Relaxed structures: ZrNb3C4

Films of ZrNb3C4 with (11-20) faces were cut to different thicknesses. Each has the bulk's composition, and bare surfaces. Indices refer to the conventional cell of the ordered crystal (R-3m). On the cubic axes of the simpler crystal in which Zr and Nb aren't told apart, (11-20) is of the type {110}. The in-plane lattice was held at the bulk's, and all atoms relaxed.

The (11-20) surface of ZrNb3C4 (R-3m), 4.8 Å film, relaxed in PBEsol:
24
Lattice="10.5611 -0.0001 0 -0.9584 5.4265 0 0 0 16.1815" pbc="T T F"
C 9.009 0.57 6.508
C 6.225 2.016 6.516
Zr -0.479 2.713 6.547
C 3.378 3.411 6.516
C 0.594 4.856 6.508
Nb 5.281 0 6.697
Nb 2.454 1.386 6.691
Nb 7.149 4.04 6.691
Zr 0 0 8.091
C 3.869 0.699 8.091
Nb 7.676 1.311 8.091
C 0.99 2.09 8.091
Nb 4.801 2.713 8.091
C 8.612 3.336 8.091
Nb 1.926 4.116 8.091
C 5.734 4.728 8.091
Nb 5.281 0 9.484
Nb 2.454 1.386 9.49
Nb 7.149 4.04 9.49
Zr -0.479 2.713 9.635
C 9.009 0.57 9.673
C 6.225 2.016 9.666
C 3.378 3.411 9.666
C 0.594 4.856 9.673

The (11-20) surface of ZrNb3C4 (R-3m), 6.4 Å film, relaxed in PBEsol:
32
Lattice="10.5611 -0.0001 0 -0.9584 5.4265 0 0 0 17.7722" pbc="T T F"
C 9 0.574 6.507
Zr -0.479 2.713 6.507
C 0.603 4.853 6.507
C 6.212 2.012 6.552
C 3.391 3.414 6.552
Nb 5.281 0 6.734
Nb 2.444 1.357 6.719
Nb 7.159 4.069 6.719
Zr 0 0 8.048
Nb 7.669 1.337 7.989
C 0.998 2.066 8.005
Nb 4.801 2.713 8.023
C 8.605 3.361 8.005
Nb 1.933 4.089 7.989
C 3.85 0.686 8.081
C 5.752 4.741 8.081
Nb 5.281 0 9.749
C 6.231 2.028 9.692
Zr -0.479 2.713 9.724
C 3.371 3.399 9.692
C 9.084 0.648 9.767
Nb 2.412 1.376 9.783
Nb 7.19 4.05 9.783
C 0.519 4.779 9.767
Nb 4.801 2.713 11.038
Nb 7.638 1.356 11.054
Nb 1.964 4.07 11.054
C 3.87 0.701 11.22
C 5.733 4.725 11.22
Zr 0 0 11.265
C 1.082 2.14 11.266
C 8.52 3.287 11.266
